Relaxed structures: Ge2Sb4Se3Te5

In Ge2Sb4Se3Te5, one Se atom in 9 (next to 3 Sb) was replaced by P, As or I. All runs used one cell of 42 atoms, in which the atoms and the lattice relaxed.

Ge2Sb4Se3Te5 (Cm), relaxed in r2SCAN+rVV10:
{"group": "Cm", "cell": {"a": 7.189, "b": 4.151, "c": 27.423, "beta": 94.88}, "sites": [["Ge", "2a", 0.2142, 0.5, 0.1432], ["Ge", "2a", 0.2173, 0, 0.652], ["Sb", "2a", 0.0021, 0.5, 0.5059], ["Sb", "2a", 0.2856, 0.5, 0.3563], ["Sb", "2a", 0.2879, 0, 0.8623], ["Sb", "2a", 0.4982, 0.5, 0.9952], ["Se", "2a", 0.0615, 0, 0.1862], ["Se", "2a", 0.1433, 0.5, 0.9296], ["Se", "2a", 0.4369, 0.5, 0.8083], ["Te", "2a", 0.0677, 0.5, 0.7044], ["Te", "2a", 0.1445, 0, 0.4324], ["Te", "2a", 0.3526, 0, 0.0602], ["Te", "2a", 0.3565, 0.5, 0.5711], ["Te", "2a", 0.4316, 0, 0.2927]]}

Ge2Sb4Se3Te5 (Cm), relaxed in rVV10:
{"group": "Cm", "cell": {"a": 7.371, "b": 4.254, "c": 27.485, "beta": 95.01}, "sites": [["Ge", "2a", 0.2153, 0.5, 0.1464], ["Ge", "2a", 0.2186, 0, 0.6555], ["Sb", "2a", 0.0015, 0.5, 0.5049], ["Sb", "2a", 0.2849, 0.5, 0.3528], ["Sb", "2a", 0.2872, 0, 0.86], ["Sb", "2a", 0.498, 0.5, 0.9949], ["Se", "2a", 0.063, 0, 0.1905], ["Se", "2a", 0.1431, 0.5, 0.9294], ["Se", "2a", 0.4359, 0.5, 0.8057], ["Te", "2a", 0.0691, 0.5, 0.7086], ["Te", "2a", 0.1438, 0, 0.431], ["Te", "2a", 0.3527, 0, 0.0608], ["Te", "2a", 0.3561, 0.5, 0.5708], ["Te", "2a", 0.4306, 0, 0.2888]]}

P substituting for Se (next to 3 Sb) in Ge2Sb4Se3Te5 (Cm), 1 in 9, relaxed in r2SCAN+rVV10:
42
Lattice="-0.0142 7.1679 0.0017 6.2005 -3.5962 0.0017 -2.073 -1.1969 -27.1192" pbc="T T T"
Sb 2.047 -1.215 -27.06
Sb -0.028 2.38 -27.06
Sb 4.108 2.372 -26.884
Se 4.11 -2.452 -25.27
Se 2.071 1.195 -25.256
Se -0.068 4.785 -25.27
Sb -0.15 -0.087 -23.294
Sb 4.082 0.106 -23.293
Sb 2.132 3.482 -23.293
Se 2.027 -1.216 -21.876
Se -0.04 2.364 -21.876
P 4.081 2.356 -21.904
Te 4.151 -2.392 -19.134
Te 2.086 1.204 -19.138
Te 0.004 4.791 -19.134
Ge 0.017 0.01 -17.707
Ge 4.141 -0.004 -17.704
Ge 2.067 3.588 -17.704
Te 2.078 -1.192 -15.497
Te 0.006 2.396 -15.497
Te 4.137 2.388 -15.496
Sb 4.139 -2.395 -13.699
Sb 2.068 1.194 -13.701
Sb -0.004 4.782 -13.699
Te 0.001 0 -11.7
Te 4.129 -0.008 -11.698
Te 2.058 3.58 -11.698
Sb 2.06 -1.203 -9.59
Sb -0.012 2.385 -9.59
Sb 4.117 2.377 -9.587
Te 4.124 -2.404 -7.845
Te 2.051 1.184 -7.844
Te -0.02 4.773 -7.845
Se 0.008 0.004 -5.127
Se 4.137 -0.004 -5.134
Se 2.066 3.585 -5.134
Ge 2.079 -1.197 -3.914
Ge 0.003 2.399 -3.914
Ge 4.126 2.382 -3.916
Te 4.132 -2.4 -1.71
Te 2.055 1.187 -1.71
Te -0.013 4.778 -1.71

P substituting for Se (next to 3 Sb) in Ge2Sb4Se3Te5 (Cm), 1 in 9, relaxed in rVV10:
42
Lattice="-0.0128 7.3439 -0.0015 6.3536 -3.6831 -0.0015 -2.1036 -1.2145 -27.3186" pbc="T T T"
Sb 2.124 -1.228 -27.229
Sb -0.001 2.454 -27.229
Sb 4.235 2.445 -27.098
Se 4.24 -2.487 -25.449
Se 2.146 1.239 -25.441
Se -0.034 4.916 -25.449
Sb -0.128 -0.074 -23.411
Sb 4.217 0.129 -23.414
Sb 2.22 3.588 -23.414
Se 2.11 -1.23 -21.988
Se -0.011 2.442 -21.988
P 4.215 2.433 -22.009
Te 4.256 -2.451 -19.377
Te 2.142 1.237 -19.379
Te 0.006 4.911 -19.377
Ge 0.022 0.013 -17.924
Ge 4.248 -0.001 -17.923
Ge 2.123 3.68 -17.923
Te 2.131 -1.219 -15.606
Te 4.241 2.449 -15.608
Te 0.009 2.455 -15.606
Sb 4.245 -2.451 -13.788
Sb 2.124 1.226 -13.787
Sb 0 4.902 -13.788
Te 0.006 0.003 -11.767
Te 4.237 -0.004 -11.769
Te 2.115 3.672 -11.769
Sb 2.117 -1.228 -9.596
Sb -0.005 2.447 -9.596
Sb 4.226 2.44 -9.596
Te 4.234 -2.458 -7.841
Te 2.11 1.218 -7.839
Te -0.011 4.896 -7.841
Se 4.242 -0.001 -5.253
Se 2.12 3.674 -5.253
Se 0.011 0.006 -5.242
Ge 2.133 -1.223 -4.004
Ge 4.232 2.443 -4.007
Ge 0.007 2.459 -4.004
Te 4.232 -2.453 -1.718
Te 2.117 1.222 -1.719
Te -0.008 4.892 -1.718

As substituting for Se (next to 3 Sb) in Ge2Sb4Se3Te5 (Cm), 1 in 9, relaxed in r2SCAN+rVV10:
42
Lattice="-0.0134 7.1789 0.0017 6.2104 -3.601 0.0017 -2.077 -1.1992 -27.1163" pbc="T T T"
Sb 2.052 -1.215 -27.081
Sb -0.027 2.384 -27.081
Sb 4.115 2.376 -26.892
Se 4.119 -2.463 -25.291
Se 2.083 1.202 -25.279
Se -0.074 4.799 -25.291
Sb -0.113 -0.065 -23.322
Sb 4.091 0.068 -23.321
Sb 2.105 3.509 -23.321
Se 2.033 -1.218 -21.902
Se -0.039 2.37 -21.902
As 4.09 2.362 -21.808
Te 4.157 -2.393 -19.11
Te 2.086 1.204 -19.113
Te 0.006 4.796 -19.11
Ge 0.011 0.006 -17.684
Ge 4.147 0.001 -17.679
Ge 2.074 3.591 -17.679
Te 2.079 -1.194 -15.478
Te 0.005 2.397 -15.478
Te 4.142 2.391 -15.481
Sb 4.144 -2.399 -13.683
Sb 2.069 1.195 -13.684
Sb -0.006 4.788 -13.683
Te 0 0 -11.689
Te 4.135 -0.009 -11.687
Te 2.06 3.585 -11.687
Sb 2.062 -1.205 -9.58
Sb -0.012 2.388 -9.58
Sb 4.123 2.38 -9.575
Te 4.13 -2.408 -7.839
Te 2.053 1.186 -7.838
Te -0.02 4.78 -7.839
Se 0.008 0.004 -5.136
Se 4.144 -0.004 -5.141
Se 2.069 3.591 -5.141
Ge 2.081 -1.2 -3.924
Ge 0.001 2.402 -3.924
Ge 4.133 2.386 -3.926
Te 4.138 -2.402 -1.729
Te 2.062 1.19 -1.727
Te -0.011 4.784 -1.729

As substituting for Se (next to 3 Sb) in Ge2Sb4Se3Te5 (Cm), 1 in 9, relaxed in rVV10:
42
Lattice="-0.0126 7.3566 -0.0016 6.3647 -3.6892 -0.0016 -2.1068 -1.2164 -27.3107" pbc="T T T"
Sb 2.129 -1.229 -27.25
Sb 0 2.458 -27.25
Sb 4.244 2.45 -27.097
Se 4.25 -2.504 -25.468
Se 2.162 1.248 -25.459
Se -0.043 4.932 -25.468
Sb -0.083 -0.048 -23.438
Sb 4.226 0.081 -23.44
Sb 2.183 3.619 -23.44
Se 2.115 -1.232 -22.009
Se -0.009 2.448 -22.009
As 4.225 2.439 -21.905
Te 4.263 -2.452 -19.347
Te 2.143 1.237 -19.348
Te 0.008 4.918 -19.347
Ge 0.016 0.009 -17.893
Ge 4.257 0.005 -17.891
Ge 2.132 3.684 -17.891
Te 2.134 -1.222 -15.586
Te 0.009 2.459 -15.586
Te 4.249 2.453 -15.592
Sb 4.252 -2.454 -13.769
Sb 2.127 1.228 -13.77
Sb 0.001 4.91 -13.769
Te 0.006 0.004 -11.757
Te 4.244 -0.005 -11.758
Te 2.118 3.678 -11.758
Sb 2.121 -1.231 -9.584
Sb 4.233 2.444 -9.581
Sb -0.005 2.452 -9.584
Te 4.242 -2.461 -7.832
Te 2.113 1.22 -7.831
Te -0.011 4.904 -7.832
Se 4.25 -0.001 -5.26
Se 2.124 3.681 -5.26
Se 0.011 0.006 -5.25
Ge 2.136 -1.227 -4.012
Ge 4.239 2.447 -4.017
Ge 0.006 2.463 -4.012
Te 4.237 -2.455 -1.739
Te 2.124 1.226 -1.738
Te -0.007 4.897 -1.739

I substituting for Se (next to 3 Sb) in Ge2Sb4Se3Te5 (Cm), 1 in 9, relaxed in r2SCAN+rVV10:
42
Lattice="0.0052 7.2555 -0.0019 6.2861 -3.6232 -0.0019 -2.0833 -1.2028 -27.3787" pbc="T T T"
Sb 2.105 -1.201 -27.377
Sb 0.012 2.424 -27.377
Se 4.207 -2.401 -25.569
Se 2.113 1.22 -25.572
Se 0.024 4.844 -25.569
Sb 4.22 -0.171 -23.868
Sb 0.19 0.11 -23.86
Sb 1.962 3.74 -23.868
Se 2.113 -1.197 -22.362
Se 0.02 2.429 -22.362
I 4.204 2.427 -22.035
Te 4.193 -2.387 -19.109
Te 2.076 1.198 -19.109
Te 0.029 4.825 -19.109
Ge -0.005 -0.003 -17.696
Ge 4.196 0.016 -17.698
Ge 2.112 3.626 -17.698
Te 2.099 -1.205 -15.511
Te 0.006 2.42 -15.511
Te 4.197 2.423 -15.51
Sb 4.196 -2.413 -13.753
Sb 2.102 1.214 -13.751
Sb 0.009 4.84 -13.753
Te 4.2 0.007 -11.75
Te 2.106 3.634 -11.75
Te 0.007 0.004 -11.748
Sb 2.106 -1.202 -9.701
Sb 0.012 2.425 -9.701
Sb 4.204 2.427 -9.706
Te 4.202 -2.409 -7.977
Te 2.109 1.217 -7.978
Te 0.015 4.844 -7.977
Se -0.002 -0.001 -5.083
Se 4.187 0.001 -5.087
Se 2.094 3.625 -5.087
Ge 2.084 -1.215 -3.939
Ge -0.01 2.412 -3.939
Ge 4.178 2.412 -3.939
Te 4.185 -2.404 -1.749
Te 2.118 1.223 -1.749
Te 0.011 4.826 -1.749
Sb 6.283 3.628 -0.092

I substituting for Se (next to 3 Sb) in Ge2Sb4Se3Te5 (Cm), 1 in 9, relaxed in rVV10:
42
Lattice="-0.0112 7.4452 -0.0068 6.4421 -3.7323 -0.0068 -2.0979 -1.2112 -27.3869" pbc="T T T"
Sb 2.192 -1.221 -27.34
Sb 0.039 2.508 -27.34
Se 4.34 -2.463 -25.531
Se 2.182 1.26 -25.527
Se 0.037 4.99 -25.531
Sb 4.333 -0.188 -23.771
Sb 0.221 0.128 -23.77
Sb 2.004 3.847 -23.771
Se 2.19 -1.224 -22.235
Se 0.035 2.509 -22.235
I 4.327 2.498 -21.991
Te 4.323 -2.432 -19.268
Te 2.139 1.235 -19.269
Te 0.056 4.96 -19.268
Ge 0.017 0.01 -17.828
Ge 4.321 0.028 -17.834
Ge 2.184 3.728 -17.834
Te 2.17 -1.231 -15.536
Te 0.019 2.495 -15.536
Te 4.309 2.488 -15.539
Sb 4.317 -2.475 -13.758
Sb 2.166 1.25 -13.758
Sb 0.016 4.976 -13.758
Te 0.021 0.012 -11.736
Te 4.312 0.006 -11.744
Te 2.161 3.732 -11.744
Sb 2.168 -1.232 -9.629
Sb 0.017 2.494 -9.629
Sb 4.308 2.487 -9.637
Te 4.316 -2.477 -7.893
Te 2.163 1.249 -7.894
Te 0.013 4.976 -7.893
Se 0.004 0.002 -5.21
Se 4.295 0.001 -5.226
Se 2.148 3.719 -5.226
Ge 2.155 -1.242 -4.04
Ge 0.002 2.488 -4.04
Ge 4.286 2.475 -4.045
Te 4.275 -2.478 -1.736
Te 2.157 1.246 -1.738
Te -0.008 4.941 -1.736
Sb 0 0 -0.077
